Crystal record: VSe2N3Cl2 (P-1)

VSe2N3Cl2 was derived from VS2N3Cl2 (P-1) by replacing S by Se.

Structure relaxed by r2SCAN+D3(BJ) in the program VASP. Also run on that structure: the hybrid M05 (VASP). Relaxed separately: rev-vdW-DF2 (VASP).

Computing times, on virtual CPUs of a shared Intel Xeon server
Method | k-points | One run
r2SCAN+D3(BJ) (VASP) | 4×4×3 | not given
r2SCAN+D3(BJ) (GPAW) | 4×4×3 | 37 min on 8 CPUs
rev-vdW-DF2 (VASP) | 4×4×3 | not given
r2SCAN (VASP) | 4×4×3 | not given
M05 (VASP) | 3×2×2 | not given
One run is the wall time to compute the 16-atom cell from scratch, at fixed geometry with those k-points, plus any analysis of its bands, orbitals and charges, which differs between methods.

The M05 k-mesh misses a band edge, which was reached by a step of 0.13 eV along the r2SCAN+D3(BJ) bands. M05 is a global hybrid meta-GGA of the Minnesota family, with many parameters that were fitted to molecules. M05 typically makes a semiconductor's gap 0.8 eV too wide.

data_VSe2N3Cl2
_symmetry_space_group_name_H-M 'P-1'
_symmetry_Int_Tables_number 2
_cell_length_a 5.689
_cell_length_b 7.084
_cell_length_c 7.873
_cell_angle_alpha 96.94
_cell_angle_beta 98.88
_cell_angle_gamma 97.54
loop_
_atom_site_label
_atom_site_fract_x
_atom_site_fract_y
_atom_site_fract_z
N1 0.9791 0.2742 0.0684
N2 0.9327 0.0766 0.3636
N3 0.3475 0.3015 0.352
Se1 0.7892 0.1194 0.1599
Se2 0.2723 0.3894 0.1561
Cl1 0.193 0.369 0.7014
Cl2 0.6244 0.1223 0.6737
V1 0.232 0.1474 0.4779

Band gap (eV): r2SCAN+D3(BJ) gives 0.79, M05 gives 2.23, rev-vdW-DF2 gives 0.64
Formation energy (eV/atom): r2SCAN+D3(BJ) gives −0.221, rev-vdW-DF2 gives −0.178
Volume per atom (Å³): r2SCAN+D3(BJ) gives 19.22, rev-vdW-DF2 gives 19.33
Harmonic-mean hole mass (m_e): r2SCAN+D3(BJ) gives 3.48, rev-vdW-DF2 gives 2.82

In r2SCAN+D3(BJ) the gap is indirect; the valence edge is mainly Se p and V d; the conduction edge is mainly V d and Se p. The hybrid HSE06+D3 in the program VASP has no result, as it relaxes the crystal to another structure.

At 0 K, the machine-learned potential PET-OMat-S+D3(BJ) finds no imaginary vibration in a supercell of 32 atoms.